Computed properties of In6Se3S2 (R-3m)

The starting structure is a calculated one from the Alexandria database (agm003347045).

How was it computed?
VASP relaxed the cell in r2SCAN, with PBE PAW potentials (S, Se, In_d), a 450 eV cutoff, Gaussian smearing of 0.1 eV. A copy was also relaxed with PBEsol (VASP) and the machine-learned potential PET-OMat-S.

Computing times, on virtual CPUs of a shared Intel Xeon server
Method | k-points | One run
r2SCAN (VASP) | 9×9×9 | 5 min on 16 CPUs
PBEsol (VASP) | 9×9×9 | 5.8 min on 8 CPUs
PET-OMat-S | n/a | under 1 s on 1 CPU
One run is the wall time to compute the 11-atom cell from scratch, at fixed geometry with those k-points, plus any analysis of its bands, orbitals and charges, which differs between methods.

The formation energy's elemental references include the S8 molecule. The density of states is a broadened average over interpolated bands, and can be 20% or more from the value at the Fermi level itself.

Where are the atoms?
{"space_group": "R-3m (No. 166, hexagonal axes)", "abc_angstrom": [4.013, 4.013, 61.145], "angles": [90, 90, 120], "sites": [["S", "6c", 0, 0, 0.4585], ["Se", "3a", 0, 0, 0], ["Se", "6c", 0, 0, 0.2808], ["In", "6c", 0, 0, 0.0936], ["In", "6c", 0, 0, 0.184], ["In", "6c", 0, 0, 0.3624]]}

What does the calculation predict?
Formation energy (eV/atom): r2SCAN gives −0.527, PBEsol gives −0.410, PET-OMat-S gives −0.418
Volume per atom (Å³): r2SCAN gives 25.85, PBEsol gives 24.54, PET-OMat-S gives 26.44
Bulk modulus (GPa): PET-OMat-S gives 35
Density of states within 0.4 eV of E_F (states/eV per atom): r2SCAN gives 0.19, PBEsol gives 0.28

It has no band gap in r2SCAN, and the states at the Fermi level are mainly In s and Se p.

What is known of its stability?
At 0 K, PET-OMat-S finds no imaginary vibration in a supercell of 44 atoms.